Relaxed structures: PtAl2

Shear strain was applied to PtAl2 between [001] and [110]. The strain is the decrease of the right angle between them, in hundredths of a radian. Only the atoms relaxed in the strained cells.

PtAl2 (Fm-3m), relaxed in mBEEF (VASP):
{"group": "Fm-3m", "cell": {"a": 5.873}, "sites": [["Al", "8c", 0.25, 0.25, 0.25], ["Pt", "4a", 0, 0, 0]]}

PtAl2 (Fm-3m), +1.12% shear strain between [001] and [110], relaxed in r2SCAN (our DFT code):
{"group": "C2/m", "cell": {"a": 7.193, "b": 4.175, "c": 4.175, "beta": 124.84}, "sites": [["Al", "4i", 0.25, 0.5, 0.2524], ["Pt", "2a", 0, 0, 0]]}

PtAl2 (Fm-3m), +1.12% shear strain between [001] and [110], relaxed in PBEsol (our DFT code):
{"group": "C2/m", "cell": {"a": 7.184, "b": 4.17, "c": 4.17, "beta": 124.84}, "sites": [["Al", "4i", 0.25, 0.5, 0.2524], ["Pt", "2a", 0, 0, 0]]}

PtAl2 (Fm-3m), +1.12% shear strain between [001] and [110], relaxed in r2SCAN+rVV10 (VASP):
{"group": "C2/m", "cell": {"a": 7.178, "b": 4.166, "c": 4.166, "beta": 124.84}, "sites": [["Al", "4i", 0.25, 0.5, 0.2523], ["Pt", "2a", 0, 0, 0]]}

PtAl2 (Fm-3m), +1.12% shear strain between [001] and [110], relaxed in mBEEF (VASP):
{"group": "C2/m", "cell": {"a": 7.155, "b": 4.153, "c": 4.153, "beta": 124.84}, "sites": [["Al", "4i", 0.25, 0.5, 0.2522], ["Pt", "2a", 0, 0, 0]]}

PtAl2 (Fm-3m), +1.12% shear strain between [001] and [110], relaxed in HSE06 (our DFT code):
{"group": "C2/m", "cell": {"a": 7.192, "b": 4.174, "c": 4.174, "beta": 124.84}, "sites": [["Al", "4i", 0.25, 0.5, 0.2519], ["Pt", "2a", 0, 0, 0]]}

PtAl2 (Fm-3m), +2.25% shear strain between [001] and [110], relaxed in r2SCAN (our DFT code):
{"group": "C2/m", "cell": {"a": 7.155, "b": 4.175, "c": 4.175, "beta": 124.4}, "sites": [["Al", "4i", 0.2498, 0.5, 0.2548], ["Pt", "2a", 0, 0, 0]]}

PtAl2 (Fm-3m), +2.25% shear strain between [001] and [110], relaxed in PBEsol (our DFT code):
{"group": "C2/m", "cell": {"a": 7.146, "b": 4.17, "c": 4.17, "beta": 124.4}, "sites": [["Al", "4i", 0.2499, 0.5, 0.2548], ["Pt", "2a", 0, 0, 0]]}

PtAl2 (Fm-3m), +2.25% shear strain between [001] and [110], relaxed in r2SCAN+rVV10 (VASP):
{"group": "C2/m", "cell": {"a": 7.14, "b": 4.166, "c": 4.167, "beta": 124.4}, "sites": [["Al", "4i", 0.2498, 0.5, 0.2548], ["Pt", "2a", 0, 0, 0]]}

PtAl2 (Fm-3m), +2.25% shear strain between [001] and [110], relaxed in mBEEF (VASP):
{"group": "C2/m", "cell": {"a": 7.117, "b": 4.153, "c": 4.153, "beta": 124.4}, "sites": [["Al", "4i", 0.2499, 0.5, 0.2544], ["Pt", "2a", 0, 0, 0]]}

PtAl2 (Fm-3m), +2.25% shear strain between [001] and [110], relaxed in HSE06 (our DFT code):
{"group": "C2/m", "cell": {"a": 7.154, "b": 4.174, "c": 4.175, "beta": 124.4}, "sites": [["Al", "4i", 0.2499, 0.5, 0.2539], ["Pt", "2a", 0, 0, 0]]}

PtAl2 (Fm-3m), +3.38% shear strain between [001] and [110], relaxed in r2SCAN (our DFT code):
{"group": "C2/m", "cell": {"a": 7.116, "b": 4.175, "c": 4.176, "beta": 123.97}, "sites": [["Al", "4i", 0.2497, 0.5, 0.2572], ["Pt", "2a", 0, 0, 0]]}

PtAl2 (Fm-3m), +3.38% shear strain between [001] and [110], relaxed in PBEsol (our DFT code):
{"group": "C2/m", "cell": {"a": 7.107, "b": 4.17, "c": 4.17, "beta": 123.97}, "sites": [["Al", "4i", 0.2497, 0.5, 0.2573], ["Pt", "2a", 0, 0, 0]]}

PtAl2 (Fm-3m), +3.38% shear strain between [001] and [110], relaxed in vdW-DF-cx (VASP):
{"group": "C2/m", "cell": {"a": 7.124, "b": 4.179, "c": 4.18, "beta": 123.97}, "sites": [["Al", "4i", 0.2497, 0.5, 0.2574], ["Pt", "2a", 0, 0, 0]]}

PtAl2 (Fm-3m), +3.38% shear strain between [001] and [110], relaxed in r2SCAN+rVV10 (VASP):
{"group": "C2/m", "cell": {"a": 7.102, "b": 4.166, "c": 4.167, "beta": 123.97}, "sites": [["Al", "4i", 0.2497, 0.5, 0.2572], ["Pt", "2a", 0, 0, 0]]}

PtAl2 (Fm-3m), +3.38% shear strain between [001] and [110], relaxed in mBEEF (VASP):
{"group": "C2/m", "cell": {"a": 7.079, "b": 4.153, "c": 4.154, "beta": 123.97}, "sites": [["Al", "4i", 0.2497, 0.5, 0.2566], ["Pt", "2a", 0, 0, 0]]}

PtAl2 (Fm-3m), +3.38% shear strain between [001] and [110], relaxed in HSE06 (our DFT code):
{"group": "C2/m", "cell": {"a": 7.115, "b": 4.174, "c": 4.175, "beta": 123.97}, "sites": [["Al", "4i", 0.2499, 0.5, 0.2561], ["Pt", "2a", 0, 0, 0]]}
